Mo6MnFeAl4 (I4mm)

Mo6MnFeAl4 was derived from Mo3MnAl2 (P4mm; itself made from Cr3MnAl2 by substitution) by replacing 50% of the Mn by Fe in an ordered pattern.

We optimised the atoms and lattice with plane-wave PBEsol in VASP, keeping the symmetry. For comparison we relaxed it with the machine-learned potential PET-OMat-S.

Computing times, on virtual CPUs of a shared server
Method | k-points | One run
PBEsol (VASP) | 7×7×7 | 4.8 min on 6 CPUs
revTPSS (VASP) | 7×7×7 | 25 min on 12 CPUs
PET-OMat-S | n/a | under 1 s on 1 CPU
One run is the wall time to compute the 12-atom cell from scratch, at fixed geometry with those k-points, plus any analysis of its bands, orbitals and charges, which differs between methods.

The density of states is a broadened average over interpolated bands, and can be 20% or more from the value at the Fermi level itself. The formation energy's elemental references include antiferromagnetic fcc Mn. The spins were started parallel, and another order may lie lower. The k-mesh alone can make changes of about 3% in the density of states, so its trend here is hardly resolved.

Formation energy (eV/atom): PBEsol gives −0.135, PET-OMat-S gives −0.138
Spin moment per atom (μB): PBEsol gives 0.06
Volume per atom (Å³): PBEsol gives 14.24, PET-OMat-S gives 14.68
Bulk modulus (GPa): PET-OMat-S gives 176
Density of states within 0.4 eV of E_F (states/eV per atom): PBEsol gives 0.72

It has no band gap in PBEsol, and the states at the Fermi level are mainly Mo d.

At 0 K, PET-OMat-S finds no imaginary vibration in a supercell of 48 atoms.

The crystal is tetragonal (I4mm). Its primitive cell in extended XYZ format, in Å:
12
Lattice="-3.0935 -3.0935 0 -3.0935 3.0935 0 3.0935 0 -8.9274" pbc="T T T"
Al 0 0 -8.855
Al -3.093 0 -8.855
Al -1.547 1.547 -4.481
Al -1.547 -1.547 -4.495
Fe -1.547 1.547 -7.402
Mn -1.547 -1.547 -7.353
Mo 0 0 -2.885
Mo -3.093 0 -2.885
Mo 0 0 -6.124
Mo -3.093 0 -6.124
Mo -1.547 1.547 -1.515
Mo -1.547 -1.547 -1.519